Relaxed structures: CuGaO2

In CuGaO2, every Cu atom was replaced by Ag, In or Au. Each began in the structure of CuGaO2, and the atoms and the lattice relaxed within its symmetry.

CuGaO2 (R3m), relaxed in rev-vdW-DF2 (VASP):
{"group": "R3m", "cell": {"a": 3.27, "c": 15.828}, "sites": [["Cu", "3a", 0, 0, 0.9907], ["Ga", "3a", 0, 0, 0.5038], ["O", "3a", 0, 0, 0.1345], ["O", "3a", 0, 0, 0.621]]}

AgGaO2 (R3m), unstable to distortion according to a learned potential, relaxed in rev-vdW-DF2 (VASP):
{"group": "R3m", "cell": {"a": 3.17, "c": 18.714}, "sites": [["Ag", "3a", 0, 0, 0.9918], ["Ga", "3a", 0, 0, 0.4936], ["O", "3a", 0, 0, 0.3992], ["O", "3a", 0, 0, 0.8654]]}

InGaO2 (R3m), unstable to distortion according to a learned potential, relaxed in rev-vdW-DF2 (VASP):
{"group": "R3m", "cell": {"a": 3.21, "c": 21.886}, "sites": [["Ga", "3a", 0, 0, 0.5109], ["In", "3a", 0, 0, 0.9926], ["O", "3a", 0, 0, 0.1519], ["O", "3a", 0, 0, 0.5946]]}
